Relaxed structures: GeSi5C5Sn

In GeSi5C5Sn, one Si atom in 10 (site 2 of 3) was replaced by B, P or In. All runs used one cell of 24 atoms, in which the atoms and the lattice relaxed.

GeSi5C5Sn (R3), relaxed in r2SCAN (VASP):
{"group": "R3", "cell": {"a": 5.695, "c": 16.22}, "sites": [["C", "3a", 0, 0, 0.2021], ["C", "3a", 0, 0, 0.8752], ["C", "9b", 0.0457, 0.3372, 0.7111], ["Ge", "3a", 0, 0, 0.5375], ["Si", "3a", 0, 0, 0.6772], ["Si", "3a", 0, 0, 0.9992], ["Si", "9b", 0.0505, 0.3351, 0.8292], ["Sn", "3a", 0, 0, 0.338]]}

B substituting for Si (site 2 of 3) in GeSi5C5Sn (R3), 1 in 10, relaxed in r2SCAN (VASP):
24
Lattice="-5.6452 0 0 -2.8226 4.8889 0 -2.8226 -1.6296 -10.6802" pbc="T T T"
Si -5.645 3.259 -10.657
Ge -5.645 0 -8.795
C -5.645 3.259 -8.68
C -8.468 1.63 -8.58
Si -7.785 0.007 -7.976
Si -4.569 1.85 -7.976
Si -7.404 3.032 -7.976
C -7.751 0.016 -6.06
C -4.579 1.816 -6.06
C -7.428 3.057 -6.06
Si -5.645 3.259 -5.521
Sn -5.645 0 -5.396
Si -2.823 1.63 -5.339
C -2.823 1.63 -3.365
C -5.645 0 -3.191
Ge -5.645 3.259 -3.238
Si -1.746 0.272 -2.555
Si -4.537 1.376 -2.555
Si -7.831 3.241 -2.555
C -1.805 0.328 -0.643
C -4.459 1.399 -0.643
C -2.204 3.162 -0.643
B -2.823 1.63 -0.256
Sn -5.645 3.259 -0.093

B substituting for Si (site 2 of 3) in GeSi5C5Sn (R3), 1 in 10, relaxed in PBE (GPAW):
24
Lattice="-5.6837 0 0 -2.8419 4.9223 0 -2.8419 -1.6408 -10.7616" pbc="T T T"
Si -5.684 3.282 -10.736
Ge -5.684 0 -8.878
C -8.526 1.641 -8.651
C -5.684 3.282 -8.746
Si -7.843 0.007 -8.035
Si -4.598 1.866 -8.035
Si -7.452 3.049 -8.035
C -7.801 0.018 -6.106
C -4.61 1.825 -6.106
C -7.482 3.08 -6.106
Si -5.684 3.282 -5.567
Sn -5.684 0 -5.438
Si -2.842 1.641 -5.378
C -2.842 1.641 -3.394
Ge -5.684 3.282 -3.257
C -5.684 0 -3.22
Si -1.753 0.284 -2.57
Si -4.561 1.376 -2.57
Si -7.895 3.262 -2.57
C -1.822 0.34 -0.643
C -4.478 1.408 -0.643
C -2.226 3.174 -0.643
B -2.842 1.641 -0.266
Sn -5.684 3.282 -0.096

P substituting for Si (site 2 of 3) in GeSi5C5Sn (R3), 1 in 10, spin-polarized, relaxed in r2SCAN (VASP):
24
Lattice="-5.722 0 0 -2.861 4.9554 0 -2.861 -1.6518 -10.7191" pbc="T T T"
Si -5.722 3.304 -10.684
Ge -5.722 0 -8.65
C -5.722 3.304 -8.714
C -8.583 1.652 -8.605
Si -7.928 0.012 -7.982
Si -4.609 1.905 -7.982
Si -7.49 3.039 -7.982
C -7.875 0.01 -6.071
C -4.637 1.859 -6.071
C -7.515 3.086 -6.071
Si -5.722 3.304 -5.482
Sn -5.722 0 -5.433
Si -2.861 1.652 -5.358
C -2.861 1.652 -3.391
C -5.722 0 -3.255
Ge -5.722 3.304 -3.167
Si -1.739 0.299 -2.617
Si -4.593 1.357 -2.617
Si -7.973 3.299 -2.617
C -1.692 0.424 -0.716
C -4.509 1.254 -0.716
C -2.382 3.278 -0.716
P -2.861 1.652 -0.166
Sn -5.722 3.304 -0.166

P substituting for Si (site 2 of 3) in GeSi5C5Sn (R3), 1 in 10, spin-polarized, relaxed in PBE (GPAW):
24
Lattice="-5.7645 0 0 -2.8823 4.9922 0 -2.8823 -1.6641 -10.8059" pbc="T T T"
Si -5.765 3.328 -10.768
C -5.765 3.328 -8.784
Ge -5.765 0 -8.711
C -8.647 1.664 -8.679
Si -7.997 0.012 -8.045
Si -4.638 1.927 -8.045
Si -7.541 3.053 -8.045
C -7.932 0.012 -6.119
C -4.671 1.871 -6.119
C -7.573 3.109 -6.119
Sn -5.765 0 -5.479
Si -5.765 3.328 -5.529
Si -2.882 1.664 -5.4
C -2.882 1.664 -3.42
C -5.765 0 -3.288
Ge -5.765 3.328 -3.191
Si -1.748 0.309 -2.638
Si -4.623 1.359 -2.638
Si -8.04 3.324 -2.638
C -1.703 0.425 -0.723
C -4.545 1.262 -0.723
C -2.399 3.305 -0.723
P -2.882 1.664 -0.168
Sn -5.765 3.328 -0.168

In substituting for Si (site 2 of 3) in GeSi5C5Sn (R3), 1 in 10, relaxed in r2SCAN (VASP):
24
Lattice="-5.7866 0 0 -2.8933 5.0113 0 -2.8933 -1.6704 -10.8696" pbc="T T T"
C -5.787 3.341 -8.83
C -8.68 1.67 -8.727
Ge -5.787 0 -8.568
Si -8.035 0.01 -8.077
Si -4.654 1.942 -8.077
Si -7.565 3.059 -8.077
C -2.209 0.021 -6.145
C -4.664 1.902 -6.145
C -7.594 3.088 -6.145
Si -5.787 3.341 -5.62
Sn -5.787 0 -5.532
Si -2.893 1.67 -5.398
C -2.893 1.67 -3.36
Ge -5.787 3.341 -3.361
C -5.787 0 -3.333
Si -1.76 0.207 -2.651
Si -4.727 1.421 -2.651
Si -7.979 3.384 -2.651
C -1.697 -0.022 -0.782
C -4.957 1.48 -0.782
C -7.813 3.553 -0.782
In -2.893 1.67 -0.174
Sn -5.787 3.341 -0.083
Si -5.787 0 -0.027

In substituting for Si (site 2 of 3) in GeSi5C5Sn (R3), 1 in 10, relaxed in PBE (GPAW):
24
Lattice="-5.8278 0 0 -2.9139 5.047 0 -2.9139 -1.6823 -10.9488" pbc="T T T"
C -5.828 3.365 -8.895
C -8.742 1.682 -8.798
Ge -5.828 0 -8.632
Si -8.102 0.01 -8.136
Si -4.682 1.964 -8.136
Si -7.613 3.073 -8.136
C -2.223 0.024 -6.19
C -4.696 1.913 -6.19
C -7.651 3.11 -6.19
Si -5.828 3.365 -5.666
Sn -5.828 0 -5.574
Si -2.914 1.682 -5.433
C -5.828 0 -3.362
C -2.914 1.682 -3.386
Ge -5.828 3.365 -3.381
Si -1.768 0.219 -2.669
Si -4.754 1.422 -2.669
Si -8.047 3.406 -2.669
C -1.709 -0.021 -0.785
C -4.991 1.49 -0.785
C -7.869 3.577 -0.785
In -2.914 1.682 -0.179
Sn -5.828 3.365 -0.087
Si -5.828 0 -0.021
